Relaxed structures: GeSiO4

One point defect at a time was put into GeSiO4: O vacancy (site 4 of 4); Si vacancy; H interstitial. The perfect cell has 24 atoms. Its lattice was held, and the atoms relaxed.

GeSiO4 (Pc), relaxed in PBEsol (Quantum ESPRESSO):
{"group": "Pc", "cell": {"a": 5.03, "b": 5.11, "c": 8.635, "beta": 125.54}, "sites": [["Ge", "2a", 0.3764, 0.3052, 0.3749], ["O", "2a", 0.0997, 0.276, 0.4342], ["O", "2a", 0.251, 0.1072, 0.1787], ["O", "2a", 0.3846, 0.3733, 0.8101], ["O", "2a", 0.7626, 0.228, 0.5772], ["Si", "2a", 0.1257, 0.195, 0.6249]]}

A neutral O vacancy (site 4 of 4) in GeSiO4 (Pc), 24-atom cell, relaxed in PBEsol (Quantum ESPRESSO):
23
Lattice="5.0299 5.1104 -0.0039 -5.0299 5.1104 0.0039 5.0244 0 7.0222" pbc="T T T"
O -3.385 6.196 0.5
O 1.617 6.325 0.568
Si 0.034 6.048 0.85
Si 0.074 1.111 0.932
O 4.611 4.689 1.231
O -0.133 4.535 1.4
O -0.46 7.081 2.01
O -0.047 1.965 2.305
Ge 4.925 3.585 2.542
Ge 0.313 3.617 2.858
O 1.515 8.849 3.157
O 3.741 3.821 3.799
O 4.046 9.01 4.019
Si 2.237 4.082 4.315
Si 2.499 9.203 4.411
O 2.02 5.651 4.691
O 7.249 5.642 4.84
O 1.992 3.175 5.643
O 2.192 8.258 5.715
Ge 2.539 6.593 6.091
Ge 7.577 6.709 6.179
O 4.216 6.258 6.479
O 4.221 1.653 6.679

A neutral Si vacancy in GeSiO4 (Pc), 24-atom cell, spin-polarized, relaxed in PBEsol (Quantum ESPRESSO):
23
Lattice="5.0299 5.1104 -0.0039 -5.0299 5.1104 0.0039 5.0244 0 7.0222" pbc="T T T"
O 1.475 5.715 0.148
O 1.485 1.578 0.55
Si 0.03 6.082 0.83
Si -0.05 1.165 0.945
O 4.882 4.713 1.395
O -0.649 4.731 1.454
O 0.163 7.124 2.075
O 4.447 7.168 2.209
Ge 5.153 3.627 2.731
Ge -0.258 3.681 2.801
O 1.485 3.801 3.06
O 1.785 8.929 3.384
O 3.969 3.787 3.998
O 2.674 0.498 4.26
Si 2.396 3.968 4.403
O 4.136 9.154 4.451
O 2.1 5.451 5.004
O 2.299 8.346 5.368
O 2 2.864 5.542
Ge 7.547 6.331 5.909
Ge 2.47 6.726 6.125
O 4.115 1.346 6.6
O 4.132 6.64 6.637

A neutral H interstitial in GeSiO4 (Pc), 24-atom cell, spin-polarized, relaxed in PBEsol (Quantum ESPRESSO):
25
Lattice="5.0299 5.1104 -0.0039 -5.0299 5.1104 0.0039 5.0244 0 7.0222" pbc="T T T"
H 3.715 4.283 0.238
O -3.513 6.221 0.48
O 1.652 6.26 0.553
Si -0.092 1.131 0.738
O 4.357 4.698 0.881
Si 0.072 6.093 0.961
O -0.314 4.547 1.313
O -0.312 7.031 2.224
O 4.713 6.991 2.171
Ge 0.064 3.524 2.67
Ge 5.138 3.568 2.806
O 1.761 3.765 3.015
O 1.787 8.45 3.434
O -0.786 3.952 4.132
O 4.087 3.781 4.255
Si 2.514 4.142 4.415
Si 2.672 9.189 4.556
O 7.28 5.634 4.806
O 2.245 5.721 4.772
O 1.888 3.248 5.646
O 7.535 3.302 6.005
Ge 7.483 6.783 6.117
Ge 2.594 6.655 6.205
O 4.161 1.814 6.507
O 4.264 6.428 6.624
